Computed properties of Y3Mg2Tl (P-3m1)

Y3Mg2Tl was modelled from YTl (Pm-3m) by replacing 66.7% of the Tl by Mg in an ordered pattern.

How was it computed?
The geometry is from PBEsol (Quantum ESPRESSO, 45 Ry cutoff) under symmetry constraints. Values from the machine-learned potential PET-OMAD-S follow a separate relaxation.

Computing times, on virtual CPUs of a shared Intel Xeon server
Method | k-points | One run
PBEsol (Quantum ESPRESSO) | 8×8×5 | 2.5 min on 2 CPUs
LAK (VASP) | 8×8×5 | not given
PET-OMAD-S | n/a | under 1 s on 1 CPU
One run is the wall time to compute the 6-atom cell from scratch, at fixed geometry with those k-points, plus any analysis of its bands, orbitals and charges, which differs between methods.

The thermal expansion is from quasi-harmonic theory to first order, for the perfect crystal. Against 85 measured crystals, PBEsol's mean coefficient was typically 8% off in insulators and 12% in metals, mostly too low, and one time in ten a quarter off or more. The phonons were computed in supercells, with k-meshes of their own and a smearing of 0.3 eV. The learned potential's expansion is only a rough guide: typically 10% off PBEsol's, and at times a third or more. A metal's electrons add a small part, which the learned potential leaves out. The heat capacity is that of harmonic phonons and any free electrons at the static lattice, with the work of expansion. Against 97 measured crystals, PBEsol's heat capacity was typically 1.5% off, and one time in ten 5% or more.

Where are the atoms?
The crystal is trigonal (P-3m1). Its primitive cell in extended XYZ format, in Å:
6
Lattice="3.7396 0 3.7396 0 3.7396 3.7396 -3.738 -3.738 3.738" pbc="T T T"
Y -1.863 -1.863 5.602
Y 1.87 1.87 5.609
Y -1.875 -1.875 1.875
Mg -0.059 -0.059 0.059
Mg 0.06 0.06 3.68
Tl 0.001 0.001 7.478

What is known of its stability?
At 0 K, PBEsol finds no imaginary vibration at the zone centre. Its PBEsol energy of mixing from YTl and YMg in the Pm-3m structure is −27 meV/atom.

What does the calculation predict?
Formation energy (eV/atom): PBEsol gives −0.251, PET-OMAD-S gives −0.249
Volume per atom (Å³): PBEsol gives 26.14, PET-OMAD-S gives 26.18
Mean linear thermal expansion coefficient at 300 K (10⁻⁶/K): PBEsol gives 13.7, PET-OMAD-S gives 15.6
Heat capacity at constant pressure at 300 K (J/(K·mol of atoms)): PBEsol gives 25.0, PET-OMAD-S gives 24.5

It has no band gap in PBEsol, and the states at the Fermi level are mainly Y d.